Relaxed structures: RhCuAl4

A uniaxial stress strained RhCuAl4 along [110]. Positive strain is tensile. The atoms and the rest of the lattice relaxed, so that the only stress is the imposed one.

RhCuAl4 (I422), relaxed in AM05 (VASP):
{"group": "I422", "cell": {"a": 5.976, "c": 4.981}, "sites": [["Al", "8j", 0.1641, 0.3359, 0.25], ["Cu", "2b", 0, 0, 0.5], ["Rh", "2a", 0, 0, 0]]}

RhCuAl4 (I422), -2% uniaxial strain along [110], relaxed in PBE (GPAW):
{"group": "F222", "cell": {"a": 5.085, "b": 8.371, "c": 8.61}, "sites": [["Al", "8h", 0.25, 0.25, 0.0878], ["Al", "8i", 0.25, 0.084, 0.75], ["Cu", "4b", 0, 0, 0.5], ["Rh", "4a", 0, 0, 0]]}

RhCuAl4 (I422), -2% uniaxial strain along [110], relaxed in AM05 (VASP):
{"group": "F222", "cell": {"a": 5.009, "b": 8.281, "c": 8.516}, "sites": [["Al", "8h", 0.25, 0.25, 0.0873], ["Al", "8i", 0.25, 0.0835, 0.75], ["Cu", "4b", 0, 0, 0.5], ["Rh", "4a", 0, 0, 0]]}

RhCuAl4 (I422), -1% uniaxial strain along [110], relaxed in PBE (GPAW):
{"group": "F222", "cell": {"a": 5.071, "b": 8.456, "c": 8.576}, "sites": [["Al", "8h", 0.25, 0.25, 0.0871], ["Al", "8i", 0.25, 0.0852, 0.75], ["Cu", "4b", 0, 0, 0.5], ["Rh", "4a", 0, 0, 0]]}

RhCuAl4 (I422), -1% uniaxial strain along [110], relaxed in AM05 (VASP):
{"group": "F222", "cell": {"a": 4.995, "b": 8.366, "c": 8.484}, "sites": [["Al", "8h", 0.25, 0.25, 0.0865], ["Al", "8i", 0.25, 0.0847, 0.75], ["Cu", "4b", 0, 0, 0.5], ["Rh", "4a", 0, 0, 0]]}

RhCuAl4 (I422), +1% uniaxial strain along [110], relaxed in PBE (GPAW):
{"group": "F222", "cell": {"a": 5.045, "b": 8.509, "c": 8.627}, "sites": [["Al", "8h", 0.25, 0.25, 0.0876], ["Al", "8i", 0.25, 0.0859, 0.75], ["Cu", "4b", 0, 0, 0.5], ["Rh", "4a", 0, 0, 0]]}

RhCuAl4 (I422), +1% uniaxial strain along [110], relaxed in AM05 (VASP):
{"group": "F222", "cell": {"a": 4.968, "b": 8.423, "c": 8.535}, "sites": [["Al", "8h", 0.25, 0.25, 0.0869], ["Al", "8i", 0.25, 0.0853, 0.75], ["Cu", "4b", 0, 0, 0.5], ["Rh", "4a", 0, 0, 0]]}

RhCuAl4 (I422), +2% uniaxial strain along [110], relaxed in PBE (GPAW):
{"group": "F222", "cell": {"a": 5.035, "b": 8.476, "c": 8.713}, "sites": [["Al", "8h", 0.25, 0.25, 0.0886], ["Al", "8i", 0.25, 0.0852, 0.75], ["Cu", "4b", 0, 0, 0.5], ["Rh", "4a", 0, 0, 0]]}

RhCuAl4 (I422), +2% uniaxial strain along [110], relaxed in AM05 (VASP):
{"group": "F222", "cell": {"a": 4.957, "b": 8.392, "c": 8.619}, "sites": [["Al", "8h", 0.25, 0.25, 0.088], ["Al", "8i", 0.25, 0.0847, 0.75], ["Cu", "4b", 0, 0, 0.5], ["Rh", "4a", 0, 0, 0]]}

RhCuAl4 (I422), +2% uniaxial strain along [110], other dimensions held, relaxed in PBE (GPAW):
{"group": "F222", "cell": {"a": 5.057, "b": 8.542, "c": 8.713}, "sites": [["Al", "8h", 0.25, 0.25, 0.0875], ["Al", "8i", 0.25, 0.0852, 0.75], ["Cu", "4b", 0, 0, 0.5], ["Rh", "4a", 0, 0, 0]]}

RhCuAl4 (I422), +2% uniaxial strain along [110], other dimensions held, relaxed in AM05 (VASP):
{"group": "F222", "cell": {"a": 4.983, "b": 8.45, "c": 8.619}, "sites": [["Al", "8h", 0.25, 0.25, 0.0868], ["Al", "8i", 0.25, 0.0846, 0.75], ["Cu", "4b", 0, 0, 0.5], ["Rh", "4a", 0, 0, 0]]}
